Relaxed structures: TiPd3

Films of TiPd3 with (0001) faces were cut to different thicknesses. Each has the bulk's composition, and bare surfaces. The in-plane lattice was held at the bulk's, and all atoms relaxed.

TiPd3 (P63/mmc), relaxed in PBE (VASP):
{"group": "P6_3/mmc", "cell": {"a": 5.55, "c": 9.055}, "sites": [["Pd", "6g", 0, 0.5, 0], ["Pd", "6h", 0.1665, 0.3329, 0.75], ["Ti", "2a", 0, 0, 0], ["Ti", "2c", "1/3", "2/3", 0.25]]}

The (0001) surface of TiPd3 (P63/mmc), 4.5 Å film, relaxed in PBE (VASP):
8
Lattice="5.5504 0 0 -2.7752 4.8068 0 0 0 15.265" pbc="T T F"
Pd 2.775 0.015 6.464
Pd 1.4 2.396 6.464
Pd 4.15 2.396 6.464
Ti 0 0 6.82
Ti 2.775 1.602 8.445
Pd 0 1.588 8.801
Pd -1.4 4.013 8.801
Pd 1.4 4.013 8.801

The (0001) surface of TiPd3 (P63/mmc), 6.8 Å film, relaxed in PBE (VASP):
12
Lattice="5.5504 0 0 -2.7752 4.8068 0 0 0 17.5301" pbc="T T F"
Pd 2.775 0.035 6.508
Pd 1.418 2.386 6.508
Pd 4.133 2.386 6.508
Ti 0 0 6.704
Pd 0 1.601 8.765
Ti 2.775 1.602 8.765
Pd -1.389 4.006 8.765
Pd 1.389 4.006 8.765
Ti 0 0 10.826
Pd 2.775 0.035 11.022
Pd 1.418 2.386 11.022
Pd 4.133 2.386 11.022

The (0001) surface of TiPd3 (P63/mmc), 11.3 Å film, relaxed in PBE (VASP):
20
Lattice="5.5504 0 0 -2.7752 4.8068 0 0 0 22.0601" pbc="T T F"
Pd 2.775 0.03 6.486
Pd 1.413 2.388 6.486
Pd 4.137 2.388 6.486
Ti 0 0 6.745
Ti 2.775 1.602 8.613
Pd 0 1.603 8.785
Pd -1.387 4.005 8.785
Pd 1.387 4.005 8.785
Ti 0 0 11.03
Pd 2.775 0 11.03
Pd -1.388 2.403 11.03
Pd 1.388 2.403 11.03
Pd 1.388 0.801 13.275
Pd 4.162 0.801 13.275
Pd 2.775 3.204 13.275
Ti 0 3.205 13.447
Ti 0 0 15.315
Pd -1.362 2.418 15.574
Pd 1.362 2.418 15.574
Pd 0 4.777 15.574
